Relaxed structures from a DFT study of Cu on Si's site in SiO2 (P3221)

They can include metastable forms and reference structures, such as a clean host or a free molecule. Learned potentials proposed many of the starting structures, and made any amorphous part.

A periodic cell (CuO108Si53, charge +1, atomic moments summing to 3.6 μB), relaxed in r2SCAN:
162
Lattice="7.3794 -4.2605 -10.8317 0 8.521 -10.8317 7.3794 4.2605 10.8317" pbc="T T T"
O 8.644 5.657 -17.529
O 5.72 3.628 -16.905
Si 6.231 2.238 -16.268
O 7.703 2.468 -15.641
O 7.679 6.029 -15.085
Si 8.669 1.984 -14.439
Si 6.206 6.26 -14.434
Si 11.147 6.259 -14.43
O 8.142 0.606 -13.801
O 5.704 4.87 -13.806
O 10.599 4.878 -13.81
O 8.727 3.12 -13.294
O 6.297 7.377 -13.275
O 11.205 7.371 -13.263
Si 7.195 -0.001 -12.637
Si 4.761 4.255 -12.641
Si 9.665 4.26 -12.641
O 6.266 1.15 -11.997
O 3.827 5.413 -12.014
O 8.734 5.411 -12.005
O 8.139 -0.609 -11.471
O 10.603 3.641 -11.48
O 5.691 3.655 -11.465
O 3.209 7.902 -11.456
O 8.164 7.918 -11.476
O 13.082 7.912 -11.469
Si 8.667 -1.988 -10.836
Si 6.214 2.269 -10.829
Si 11.135 2.259 -10.843
Si 3.763 6.52 -10.842
Si 8.681 6.53 -10.838
Si 13.584 6.521 -10.842
O 7.682 2.499 -10.205
O 5.213 6.767 -10.192
O 10.145 6.758 -10.204
O 10.14 1.751 -9.675
O 2.76 5.984 -9.675
O 7.68 6.028 -9.672
O 12.602 6.015 -9.67
O 7.703 -2.473 -9.633
O 5.222 1.784 -9.647
Si 1.283 6.135 -9.078
Si 6.231 -2.242 -9.008
Si 3.758 2.015 -9.01
Si 8.681 2.003 -9.037
Si 6.223 6.267 -9.029
Si 11.139 6.258 -9.032
O 3.295 9.042 -8.602
O 8.151 0.622 -8.387
O 5.689 4.889 -8.385
O 10.619 4.873 -8.396
O 8.165 9.141 -8.388
O 13.097 9.15 -8.373
O 3.807 3.149 -7.851
O 8.741 3.118 -7.872
O 6.285 7.386 -7.867
O 11.214 7.381 -7.873
O 6.281 -1.125 -7.834
O 1.262 7.115 -7.745
Si 7.189 0.054 -7.225
Si 4.747 4.295 -7.219
Si 9.684 4.257 -7.23
Cu 2.27 8.515 -7.225
Si 7.233 8.521 -7.222
Si 12.149 8.519 -7.222
O 11.188 1.112 -6.594
O 6.261 1.209 -6.599
O 8.755 5.404 -6.585
O 13.66 5.381 -6.608
O 3.814 5.481 -6.605
O 6.285 9.655 -6.577
O 11.214 9.658 -6.57
O 0.77 3.634 -6.058
O 10.625 3.63 -6.076
O 8.163 7.899 -6.056
O 3.238 -0.616 -6.048
O 8.127 -0.506 -6.005
O 5.655 3.692 -6.023
O 3.276 8 -5.825
Si 3.76 -2 -5.412
Si 8.667 -1.882 -5.365
Si 11.139 2.246 -5.434
Si 1.301 2.254 -5.407
Si 6.205 2.305 -5.404
Si 3.791 6.504 -5.357
Si 8.706 6.521 -5.419
O 5.224 -1.756 -4.775
O 10.143 -1.732 -4.767
O 2.76 2.503 -4.768
O 7.673 2.526 -4.776
O 12.602 2.476 -4.797
O 5.265 6.718 -4.765
O 10.172 6.756 -4.794
O 10.135 1.754 -4.267
O 12.623 6.01 -4.255
O 5.219 1.769 -4.241
O 2.773 5.995 -4.216
O 7.727 6.012 -4.232
O 5.218 10.273 -4.248
O 10.147 10.281 -4.24
Si 3.758 1.997 -3.6
Si 8.681 2.008 -3.621
Si 13.594 1.99 -3.614
Si 6.27 6.231 -3.589
Si 11.158 6.247 -3.618
Si 8.682 10.51 -3.607
O 3.229 0.615 -2.957
O 8.16 0.611 -2.997
O 13.073 0.604 -2.978
O 5.72 4.851 -2.973
O 10.626 4.866 -2.978
O 8.166 9.122 -2.967
O 11.216 7.364 -2.45
O 3.828 3.111 -2.431
O 8.756 3.109 -2.44
O 13.646 3.11 -2.448
O 6.306 7.354 -2.429
O 8.735 11.63 -2.44
Si 2.283 -0.001 -1.801
Si 7.236 0.009 -1.814
Si 12.141 0.007 -1.803
Si 4.769 4.26 -1.806
Si 9.692 4.261 -1.805
Si 7.234 8.512 -1.799
O 1.344 1.14 -1.154
O 6.308 1.168 -1.185
O 11.219 1.159 -1.162
O 3.827 5.408 -1.182
O 8.755 5.413 -1.171
O 6.296 9.667 -1.172
O 5.72 3.671 -0.639
O 10.624 3.655 -0.63
O 8.154 7.909 -0.613
Si 6.272 2.29 -0.024
Si 11.159 2.275 0.007
Si 8.678 6.513 0.01
O 2.772 2.514 0.603
O 7.729 2.507 0.62
O 12.625 2.513 0.643
O 5.218 6.746 0.629
O 7.679 11.009 0.641
O 10.132 6.767 0.656
O 5.267 1.804 1.151
O 10.175 1.763 1.183
O 7.672 5.992 1.167
Si 3.794 2.016 1.745
Si 8.707 1.998 1.806
Si 6.203 6.213 1.793
O 5.657 4.823 2.411
O 8.12 9.017 2.387
O 10.627 4.89 2.465
O 3.809 3.044 2.989
O 8.756 3.116 2.971
O 6.256 7.307 2.989
Si 4.747 4.225 3.607
Si 9.685 4.262 3.618
Si 7.186 8.462 3.612
O 8.741 5.4 4.259
O 5.685 3.629 4.774
Si 6.224 2.252 5.418
O 7.682 2.491 6.058
O 7.683 6.019 6.593

A periodic cell (CuO108Si53, charge -2, atomic moments summing to 1 μB), relaxed in r2SCAN:
162
Lattice="7.3794 -4.2605 -10.8317 0 8.521 -10.8317 7.3794 4.2605 10.8317" pbc="T T T"
O 5.749 3.576 -16.928
Si 6.292 2.182 -16.323
O 7.72 2.402 -15.636
O 7.728 6.078 -15.09
Si 8.743 1.957 -14.472
Si 11.12 6.314 -14.457
Si 6.279 6.275 -14.446
O 8.151 0.615 -13.786
O 5.762 4.882 -13.813
O 10.635 4.949 -13.759
O 8.778 3.119 -13.335
O 6.307 7.386 -13.267
O 11.237 7.41 -13.256
Si 4.822 4.261 -12.658
Si 9.682 4.269 -12.663
Si 7.21 0.001 -12.638
O 6.259 1.131 -11.98
O 3.86 5.376 -12.022
O 8.722 5.386 -11.995
O 8.147 -0.613 -11.487
O 10.602 3.639 -11.484
O 5.752 3.65 -11.483
O 3.252 7.834 -11.514
O 8.167 7.909 -11.467
O 13.137 7.9 -11.462
Si 6.229 2.261 -10.824
Si 3.739 6.469 -10.818
Si 8.675 6.512 -10.839
O 7.699 2.453 -10.194
O 5.208 6.703 -10.186
O 10.139 6.753 -10.206
O 10.161 1.763 -9.667
O 2.74 5.865 -9.718
O 7.679 6.014 -9.67
O 12.607 6.007 -9.701
O 7.719 -2.403 -9.64
O 5.217 1.823 -9.646
Si 11.163 6.274 -9.052
Si 6.293 -2.183 -8.951
Si 8.703 1.982 -9.019
Si 3.773 2.063 -8.97
Si 1.296 6.08 -8.993
Si 6.219 6.25 -9.017
O 3.112 8.985 -8.78
O 10.636 4.904 -8.386
O 8.197 9.153 -8.371
O 8.206 0.62 -8.324
O 5.737 4.874 -8.331
O 13.132 9.205 -8.344
O 8.757 3.139 -7.89
O 6.324 7.389 -7.882
O 11.251 7.417 -7.915
O 6.291 -1.053 -7.79
O 3.827 3.188 -7.814
O 1.298 6.867 -7.644
Si 9.71 4.257 -7.234
Si 4.736 4.365 -7.159
Cu 2.038 8.521 -7.221
Si 7.248 8.521 -7.221
Si 12.204 8.522 -7.221
Si 7.225 0.096 -7.139
O 8.673 -2.609 -6.797
O 6.27 1.321 -6.662
O 13.67 5.314 -6.653
O 11.206 1.073 -6.629
O 8.782 5.384 -6.556
O 3.846 5.564 -6.596
O 6.324 9.655 -6.561
O 11.252 9.627 -6.529
O 3.256 -0.643 -6.055
O 0.825 3.64 -6.12
O 10.659 3.596 -6.109
O 8.195 7.889 -6.069
O 5.63 3.743 -5.953
O 8.042 -0.336 -5.815
O 3.12 8.06 -5.666
Si 8.677 -1.819 -5.45
Si 11.152 2.197 -5.472
Si 3.785 -2.013 -5.39
Si 1.324 2.28 -5.425
Si 6.2 2.339 -5.407
Si 8.708 6.515 -5.404
Si 3.715 6.651 -5.363
O 12.597 2.437 -4.799
O 2.782 2.498 -4.778
O 5.246 6.752 -4.766
O 10.175 6.75 -4.776
O 5.23 -1.746 -4.743
O 10.123 -1.607 -4.73
O 7.658 2.562 -4.743
O 5.226 1.736 -4.258
O 10.125 1.747 -4.309
O 12.639 5.965 -4.325
O 5.211 10.341 -4.255
O 2.83 5.874 -4.198
O 7.713 6.025 -4.234
O 10.141 10.289 -4.236
Si 3.773 1.994 -3.604
Si 8.688 2.007 -3.628
Si 13.61 2.001 -3.62
Si 6.231 6.249 -3.619
Si 11.21 6.236 -3.644
Si 8.677 10.531 -3.603
O 3.226 0.623 -2.959
O 8.179 0.636 -2.958
O 13.133 0.612 -2.959
O 5.741 4.859 -2.962
O 10.677 4.865 -2.979
O 8.17 9.135 -2.972
O 13.639 3.133 -2.467
O 11.301 7.354 -2.481
O 8.722 11.66 -2.45
O 3.857 3.111 -2.443
O 8.819 3.111 -2.45
O 6.312 7.352 -2.433
Si 2.303 -0.005 -1.78
Si 7.237 0.015 -1.803
Si 12.2 0.002 -1.787
Si 4.789 4.261 -1.805
Si 9.745 4.261 -1.805
Si 7.238 8.508 -1.806
O 6.312 1.172 -1.179
O 3.856 5.412 -1.17
O 8.819 5.411 -1.161
O 6.308 9.659 -1.176
O 1.4 1.147 -1.111
O 11.3 1.171 -1.132
O 8.177 7.886 -0.65
O 5.737 3.663 -0.644
O 10.675 3.657 -0.629
Si 1.362 2.306 0.029
Si 6.229 2.272 0.009
Si 11.208 2.285 0.034
Si 3.772 6.529 -0.008
Si 8.688 6.515 0.018
Si 6.277 10.769 0.004
O 7.71 2.495 0.627
O 2.828 2.652 0.588
O 5.225 6.786 0.647
O 12.637 2.555 0.716
O 10.123 6.773 0.7
O 7.724 10.969 0.651
O 7.656 5.958 1.133
O 5.242 1.767 1.155
O 10.174 1.77 1.166
Si 3.712 1.872 1.752
Si 8.708 2.006 1.794
Si 6.199 6.182 1.795
O 8.039 8.858 2.202
O 5.629 4.777 2.341
O 10.662 4.924 2.5
O 8.783 3.139 2.945
O 3.846 2.957 2.986
O 6.268 7.199 3.051
Si 4.736 4.156 3.548
Si 7.224 8.424 3.527
Si 9.711 4.265 3.624
O 8.758 5.383 4.278
O 5.737 3.648 4.722
Si 6.22 2.272 5.407
O 7.682 2.506 6.058
O 7.7 6.068 6.582

A periodic cell (CuO108Si53, atomic moments summing to 2.7 μB), relaxed in r2SCAN:
162
Lattice="7.3794 -4.2605 -10.8317 0 8.521 -10.8317 7.3794 4.2605 10.8317" pbc="T T T"
O 8.611 5.657 -17.568
O 5.709 3.623 -16.899
Si 6.234 2.237 -16.268
O 7.697 2.459 -15.63
O 7.684 6.021 -15.078
Si 11.129 6.261 -14.452
Si 8.686 1.98 -14.447
Si 6.222 6.259 -14.434
O 8.15 0.605 -13.798
O 5.695 4.878 -13.794
O 10.608 4.882 -13.801
O 8.737 3.115 -13.295
O 6.291 7.379 -13.272
O 11.192 7.383 -13.286
Si 7.205 0 -12.636
Si 4.757 4.262 -12.631
Si 9.669 4.259 -12.645
O 6.271 1.148 -11.994
O 3.813 5.401 -11.988
O 8.734 5.405 -12.004
O 8.147 -0.606 -11.473
O 10.601 3.641 -11.476
O 5.693 3.652 -11.463
O 3.221 7.899 -11.468
O 8.161 7.915 -11.475
O 13.074 7.905 -11.478
Si 8.684 -1.982 -10.827
Si 6.216 2.267 -10.827
Si 11.133 2.26 -10.838
Si 3.747 6.521 -10.82
Si 8.678 6.526 -10.839
O 7.682 2.491 -10.196
O 5.211 6.757 -10.191
O 10.142 6.758 -10.205
O 10.139 1.754 -9.667
O 2.748 6.009 -9.65
O 7.677 6.024 -9.674
O 12.603 6.018 -9.676
O 7.697 -2.463 -9.644
O 5.22 1.783 -9.649
Si 6.235 -2.237 -9.005
Si 3.76 2.02 -9.005
Si 8.68 1.998 -9.026
Si 1.27 6.179 -9.035
Si 6.22 6.264 -9.028
Si 11.144 6.264 -9.037
O 3.301 9.025 -8.595
O 8.159 0.622 -8.366
O 5.699 4.883 -8.379
O 10.621 4.881 -8.395
O 8.169 9.143 -8.383
O 13.091 9.158 -8.372
O 8.743 3.125 -7.872
O 6.294 7.382 -7.867
O 11.214 7.389 -7.88
O 6.273 -1.11 -7.843
O 3.813 3.151 -7.846
O 1.226 7.126 -7.709
Si 7.193 0.048 -7.204
Si 4.746 4.305 -7.21
Si 9.687 4.262 -7.23
Cu 2.264 8.518 -7.221
Si 7.231 8.522 -7.221
Si 12.154 8.521 -7.221
O 11.193 1.113 -6.596
O 6.255 1.219 -6.609
O 8.758 5.405 -6.579
O 13.65 5.372 -6.601
O 3.824 5.486 -6.6
O 6.294 9.662 -6.577
O 11.214 9.655 -6.564
O 0.774 3.638 -6.074
O 10.626 3.63 -6.078
O 8.165 7.9 -6.056
O 3.239 -0.619 -6.047
O 8.091 -0.508 -5.969
O 5.658 3.696 -6.018
O 3.29 8.016 -5.836
Si 3.764 -2.003 -5.406
Si 8.651 -1.92 -5.407
Si 11.139 2.244 -5.437
Si 1.299 2.263 -5.415
Si 6.203 2.305 -5.409
Si 3.779 6.536 -5.368
Si 8.699 6.523 -5.413
O 5.223 -1.757 -4.767
O 10.128 -1.751 -4.789
O 2.759 2.505 -4.774
O 7.67 2.526 -4.775
O 12.599 2.479 -4.793
O 5.256 6.732 -4.757
O 10.164 6.758 -4.783
O 10.134 1.758 -4.269
O 12.618 6.01 -4.256
O 5.217 1.772 -4.243
O 2.781 5.977 -4.221
O 7.716 6.013 -4.234
O 5.213 10.285 -4.25
O 10.142 10.283 -4.238
Si 3.754 2 -3.604
Si 8.679 2.006 -3.621
Si 13.595 1.994 -3.614
Si 6.255 6.237 -3.592
Si 11.159 6.252 -3.614
Si 8.679 10.515 -3.604
O 3.226 0.618 -2.963
O 8.159 0.617 -2.988
O 13.074 0.609 -2.978
O 5.716 4.854 -2.968
O 10.626 4.871 -2.974
O 8.163 9.126 -2.966
O 3.824 3.114 -2.435
O 8.758 3.113 -2.444
O 13.649 3.114 -2.448
O 6.306 7.352 -2.424
O 11.217 7.367 -2.445
O 8.734 11.637 -2.44
Si 2.288 0.001 -1.797
Si 7.231 0.008 -1.814
Si 12.136 0 -1.811
Si 4.764 4.26 -1.805
Si 9.692 4.261 -1.804
Si 7.23 8.514 -1.796
O 1.355 1.147 -1.151
O 6.306 1.169 -1.186
O 11.218 1.157 -1.166
O 3.823 5.407 -1.176
O 8.758 5.411 -1.165
O 6.29 9.665 -1.173
O 5.713 3.666 -0.639
O 10.625 3.651 -0.633
O 8.155 7.906 -0.62
Si 6.255 2.283 -0.016
Si 11.16 2.27 0.005
Si 8.678 6.517 0.013
Si 6.221 10.784 -0.009
O 2.78 2.536 0.612
O 7.717 2.507 0.624
O 12.619 2.511 0.646
O 5.217 6.747 0.632
O 7.685 11.018 0.633
O 10.133 6.766 0.66
O 5.257 1.789 1.15
O 10.165 1.762 1.174
O 7.67 5.995 1.167
Si 3.779 1.986 1.761
Si 8.701 1.999 1.803
Si 6.202 6.216 1.799
O 5.659 4.824 2.409
O 8.091 9.027 2.36
O 10.629 4.893 2.469
O 3.82 3.04 2.988
O 8.758 3.119 2.966
O 6.252 7.303 2.998
Si 4.745 4.218 3.6
Si 9.688 4.262 3.619
Si 7.19 8.473 3.594
O 8.743 5.398 4.26
O 5.695 3.638 4.771
Si 6.22 2.257 5.418
O 7.678 2.497 6.063
O 7.681 6.028 6.587

A periodic cell (CuO48Si23, charge -3), relaxed in r2SCAN:
72
Lattice="-4.9196 -8.521 0 -9.8392 0 0 0 0 -10.8317" pbc="T T T"
Si -8.497 -6.285 -10.77
Si -13.36 -6.216 -10.787
Si -6.162 -2.053 -10.745
O -11.888 -6.025 -10.193
O -4.675 -1.785 -10.169
O -7.085 -5.931 -10.079
O -9.525 -1.826 -10.122
O -2.206 -2.555 -9.783
O -9.48 -6.91 -9.689
O -4.621 -6.471 -9.654
O -7.158 -2.633 -9.634
Si -11.012 -6.883 -9.053
Si -3.606 -2.225 -9.05
Si -6.019 -6.303 -8.901
Si -8.618 -2.483 -8.9
O -11.568 -8.309 -8.821
O -9.243 -3.999 -8.649
O -6.464 -7.719 -8.273
O -4.076 -3.544 -8.266
O -3.4 -1.021 -8.012
O -10.871 -5.828 -7.787
O -6.063 -5.124 -7.79
O -8.729 -1.793 -7.513
Si -10.025 -4.544 -7.338
Cu -8.23 -0.002 -7.207
Si -2.448 -0.005 -7.22
Si -5.117 -3.989 -7.088
O -13.63 -6.721 -6.936
O -10.979 -3.417 -6.633
O -5.983 -2.723 -6.624
O -8.299 -7.497 -6.42
O -8.968 -4.972 -6.168
O -1.546 -0.817 -6.171
O -4.316 -4.526 -5.786
O -6.621 -0.212 -5.647
Si -3.686 -6.042 -5.542
Si -10.933 -2.226 -5.535
Si -8.507 -6.293 -5.383
Si -6.085 -1.641 -5.378
O -12.066 -5.891 -4.808
O -9.529 -2.059 -4.793
O -4.546 -1.63 -4.764
O -7.111 -5.964 -4.642
O -9.582 -6.732 -4.27
O -4.594 -6.706 -4.326
O -2.149 -2.588 -4.344
O -6.963 -2.462 -4.215
Si -11.069 -6.469 -3.697
Si -3.568 -2.233 -3.668
Si -5.998 -6.497 -3.602
Si -8.445 -2.286 -3.638
O -6.468 -7.907 -2.968
O -4.158 -3.55 -2.954
O -11.562 -7.754 -2.861
O -8.836 -3.649 -2.848
O -10.899 -5.286 -2.578
O -8.538 -1.051 -2.577
O -3.387 -1.143 -2.467
O -5.892 -5.435 -2.39
Si -12.507 -8.515 -1.806
Si -7.403 -8.517 -1.803
Si -9.92 -4.267 -1.826
Si -4.994 -4.245 -1.773
O -8.3 -7.356 -1.152
O -10.839 -3.089 -1.214
O -13.429 -7.437 -1.034
O -5.991 -3.232 -1.036
O -6.654 -0.772 -0.756
O -3.92 -4.846 -0.73
O -9.097 -4.964 -0.638
O -1.571 -0.617 -0.627
Si -10.936 -2.029 0.001

A periodic cell (CuO48Si23, charge +1, net moment 4 μB), relaxed in HSE06:
72
Lattice="-4.9196 -8.521 0 -9.8392 0 0 0 0 -10.8317" pbc="T T T"
Si -3.638 -6.24 -10.822
O -11.982 -5.968 -10.262
O -7.037 -5.984 -10.153
O -9.557 -1.817 -10.167
O -4.671 -1.739 -10.196
O -9.499 -6.73 -9.692
O -7.088 -2.638 -9.738
O -2.198 -2.501 -9.689
O -4.576 -6.681 -9.583
Si -10.982 -6.521 -9.136
Si -8.554 -2.501 -9.134
Si -6.049 -6.455 -8.967
Si -3.647 -2.219 -9.048
O -11.577 -7.996 -8.731
O -9.084 -3.84 -8.438
O -4.165 -3.581 -8.366
O -6.559 -7.835 -8.32
O -8.557 -1.396 -7.856
O -3.55 -1.078 -7.92
O -10.972 -5.554 -7.836
O -6.008 -5.334 -7.798
Si -10.032 -4.384 -7.225
Si -5.109 -4.146 -7.199
Cu -7.329 -0.019 -7.218
Si -2.586 -0.004 -7.213
O -13.481 -7.126 -6.583
O -10.93 -3.195 -6.628
O -6.049 -2.976 -6.589
O -8.471 -7.452 -6.505
O -9.086 -4.95 -6.06
O -1.638 -0.694 -6.107
O -4.16 -4.688 -5.986
O -6.668 -0.542 -5.694
Si -10.968 -2.073 -5.458
Si -8.566 -6.311 -5.377
Si -3.634 -6.032 -5.297
Si -6.064 -2.008 -5.287
O -9.493 -1.853 -4.846
O -7.117 -6.031 -4.738
O -12.007 -5.9 -4.691
O -4.582 -1.795 -4.727
O -4.637 -6.715 -4.262
O -2.118 -2.54 -4.273
O -9.589 -6.79 -4.227
O -7.06 -2.575 -4.163
Si -11.019 -6.514 -3.55
Si -6.104 -6.517 -3.591
Si -8.554 -2.295 -3.607
Si -3.551 -2.292 -3.587
O -6.557 -7.921 -2.967
O -9.085 -3.667 -2.966
O -4.075 -3.688 -2.973
O -11.608 -7.878 -2.946
O -8.541 -1.134 -2.486
O -10.904 -5.447 -2.355
O -6.005 -5.397 -2.444
O -3.48 -1.172 -2.427
Si -9.979 -4.272 -1.775
Si -5.055 -4.257 -1.821
Si -7.618 -0.006 -1.798
Si -2.57 -0.002 -1.796
O -8.4 -7.353 -1.165
O -10.927 -3.129 -1.154
O -5.979 -3.081 -1.24
O -13.464 -7.399 -1.113
O -4.164 -4.865 -0.629
O -9.002 -4.84 -0.618
O -6.696 -0.654 -0.644
O -1.641 -0.606 -0.622
Si -8.471 -6.234 -0.005
Si -6.099 -2.017 -0.043
Si -1.187 -2.013 -0.005

A periodic cell (CuO48Si23, net moment 3 μB), relaxed in HSE06:
72
Lattice="-4.9196 -8.521 0 -9.8392 0 0 0 0 -10.8317" pbc="T T T"
Si -3.609 -6.252 -10.825
Si -6.104 -2.017 -10.825
O -11.981 -6.012 -10.207
O -7.069 -5.986 -10.171
O -9.545 -1.766 -10.173
O -4.651 -1.769 -10.182
O -9.513 -6.769 -9.702
O -7.106 -2.513 -9.658
O -2.179 -2.508 -9.713
O -4.611 -6.704 -9.647
Si -10.976 -6.563 -9.072
Si -6.062 -6.458 -9
Si -8.574 -2.348 -9.026
Si -3.616 -2.242 -9.042
O -11.449 -8.042 -8.583
O -9.124 -3.757 -8.463
O -4.11 -3.609 -8.353
O -6.56 -7.84 -8.345
O -6.012 -5.319 -7.853
O -3.514 -1.1 -7.914
O -10.93 -5.527 -7.835
O -8.595 -1.389 -7.708
Si -7.492 -8.519 -7.221
Si -10.009 -4.344 -7.24
Si -5.084 -4.175 -7.202
Cu -7.572 -0.004 -7.223
O -13.507 -7.131 -6.74
O -10.936 -3.197 -6.593
O -6.004 -2.987 -6.611
O -8.434 -7.416 -6.533
O -9.04 -4.911 -6.086
O -1.644 -0.678 -6.095
O -4.203 -4.765 -5.978
O -6.542 -0.479 -5.847
Si -8.537 -6.277 -5.401
Si -3.653 -6.176 -5.419
Si -10.984 -2.061 -5.443
Si -6.057 -1.957 -5.369
O -12.025 -6.014 -4.783
O -9.531 -1.821 -4.797
O -7.098 -6.011 -4.734
O -4.595 -1.75 -4.736
O -9.567 -6.755 -4.258
O -4.627 -6.759 -4.276
O -2.15 -2.534 -4.271
O -7.061 -2.519 -4.238
Si -11.02 -6.507 -3.617
Si -6.069 -6.52 -3.604
Si -8.527 -2.272 -3.62
Si -3.585 -2.269 -3.595
O -6.564 -7.916 -2.978
O -9.027 -3.652 -2.965
O -4.13 -3.637 -2.95
O -11.535 -7.873 -2.945
O -10.937 -5.376 -2.469
O -8.483 -1.126 -2.483
O -5.979 -5.418 -2.433
O -3.492 -1.156 -2.431
Si -7.489 -8.519 -1.806
Si -9.981 -4.258 -1.818
Si -5.061 -4.263 -1.793
Si -7.553 -0.001 -1.805
O -8.412 -7.362 -1.178
O -10.901 -3.101 -1.183
O -13.406 -7.393 -1.134
O -6.018 -3.144 -1.145
O -9.054 -4.883 -0.657
O -6.625 -0.65 -0.657
O -4.111 -4.87 -0.642
O -1.642 -0.602 -0.634
Si -8.505 -6.25 -0.014
Si -10.989 -1.999 -0.011

A periodic cell (CuO48Si23, charge -1, net moment 2 μB), relaxed in HSE06:
72
Lattice="-4.9196 -8.521 0 -9.8392 0 0 0 0 -10.8317" pbc="T T T"
Si -8.522 -6.273 -10.805
Si -13.43 -6.241 -10.814
Si -6.12 -2.034 -10.814
O -11.971 -6.007 -10.188
O -9.526 -1.833 -10.181
O -4.662 -1.779 -10.18
O -7.099 -5.975 -10.116
O -9.544 -6.821 -9.7
O -4.629 -6.648 -9.656
O -7.114 -2.615 -9.695
O -2.188 -2.512 -9.732
Si -11.02 -6.669 -9.04
Si -6.055 -6.409 -8.961
Si -8.569 -2.434 -9.008
Si -3.616 -2.238 -9.046
O -11.544 -8.113 -8.62
O -9.158 -3.883 -8.558
O -6.528 -7.802 -8.313
O -4.088 -3.593 -8.324
O -3.487 -1.074 -7.947
O -10.924 -5.62 -7.803
O -6.002 -5.269 -7.819
O -8.561 -1.524 -7.719
Si -10.003 -4.407 -7.285
Si -5.081 -4.115 -7.158
Cu -7.726 -0.001 -7.222
Si -2.544 0.001 -7.221
O -13.492 -7.006 -6.72
O -10.923 -3.251 -6.627
O -6.001 -2.903 -6.638
O -8.406 -7.443 -6.498
O -9.012 -4.927 -6.117
O -1.613 -0.72 -6.127
O -4.235 -4.641 -5.887
O -6.621 -0.408 -5.826
Si -10.975 -2.113 -5.482
Si -8.535 -6.282 -5.397
Si -3.651 -6.091 -5.435
Si -6.098 -1.852 -5.403
O -12.033 -5.915 -4.752
O -9.549 -1.876 -4.787
O -7.106 -6.007 -4.712
O -4.624 -1.7 -4.74
O -9.579 -6.742 -4.262
O -4.607 -6.685 -4.257
O -2.178 -2.55 -4.327
O -7.051 -2.512 -4.256
Si -11.037 -6.486 -3.629
Si -6.051 -6.494 -3.597
Si -8.509 -2.277 -3.629
Si -3.6 -2.25 -3.636
O -6.529 -7.896 -2.966
O -4.132 -3.612 -2.967
O -11.547 -7.844 -2.933
O -8.983 -3.652 -2.933
O -10.915 -5.375 -2.463
O -8.489 -1.111 -2.508
O -3.452 -1.147 -2.461
O -5.983 -5.401 -2.415
Si -12.479 -8.519 -1.805
Si -9.959 -4.268 -1.808
Si -5.04 -4.251 -1.803
Si -2.536 0 -1.805
O -10.899 -3.116 -1.195
O -5.994 -3.138 -1.155
O -13.409 -7.403 -1.108
O -8.375 -7.376 -1.149
O -4.07 -4.865 -0.673
O -6.636 -0.676 -0.672
O -9.056 -4.912 -0.644
O -1.608 -0.622 -0.644
Si -10.969 -2.024 -0.013

A periodic cell (CuO48Si23, charge -2, net moment 1 μB), relaxed in HSE06:
72
Lattice="-4.9196 -8.521 0 -9.8392 0 0 0 0 -10.8317" pbc="T T T"
Si -8.514 -6.285 -10.792
Si -13.405 -6.221 -10.812
Si -6.14 -2.051 -10.805
Si -10.951 -2.022 -10.82
O -11.944 -5.911 -10.234
O -4.676 -1.8 -10.177
O -7.103 -5.972 -10.083
O -9.527 -1.815 -10.136
O -9.555 -6.854 -9.729
O -4.626 -6.585 -9.661
O -7.138 -2.645 -9.705
O -2.199 -2.505 -9.735
Si -11.062 -6.716 -9.096
Si -8.573 -2.453 -8.959
Si -3.623 -2.231 -9.041
Si -6.034 -6.365 -8.932
O -11.686 -8.11 -8.804
O -9.188 -3.934 -8.62
O -6.493 -7.765 -8.281
O -4.079 -3.567 -8.283
O -3.468 -1.04 -7.976
O -10.905 -5.684 -7.831
O -6.01 -5.211 -7.803
O -8.557 -1.654 -7.627
Si -10.009 -4.455 -7.332
Cu -7.816 -0.001 -7.222
Si -2.513 0 -7.221
Si -5.087 -4.066 -7.111
O -13.488 -6.873 -6.814
O -10.93 -3.307 -6.643
O -5.983 -2.838 -6.61
O -8.387 -7.477 -6.469
O -9.003 -4.953 -6.158
O -1.579 -0.758 -6.156
O -4.266 -4.589 -5.824
O -6.756 -0.408 -5.643
Si -3.655 -6.072 -5.484
Si -10.953 -2.158 -5.51
Si -8.541 -6.289 -5.402
Si -6.137 -1.803 -5.348
O -9.544 -1.938 -4.784
O -7.116 -6.014 -4.71
O -12.055 -5.885 -4.743
O -4.63 -1.67 -4.713
O -2.18 -2.555 -4.357
O -9.592 -6.721 -4.264
O -4.606 -6.704 -4.302
O -7.022 -2.604 -4.208
Si -11.057 -6.47 -3.639
Si -6.032 -6.497 -3.622
Si -8.483 -2.296 -3.631
Si -3.591 -2.24 -3.65
O -6.497 -7.895 -2.968
O -4.117 -3.593 -2.96
O -11.54 -7.809 -2.897
O -8.974 -3.65 -2.903
O -10.92 -5.353 -2.474
O -8.486 -1.096 -2.538
O -3.406 -1.147 -2.463
O -5.963 -5.399 -2.446
Si -12.48 -8.519 -1.805
Si -9.954 -4.273 -1.794
Si -5.036 -4.245 -1.818
Si -2.498 0 -1.805
O -10.878 -3.118 -1.165
O -13.405 -7.416 -1.079
O -8.329 -7.377 -1.146
O -6 -3.159 -1.147
O -9.042 -4.933 -0.651
O -4.063 -4.867 -0.702
O -6.63 -0.711 -0.708
O -1.576 -0.623 -0.642
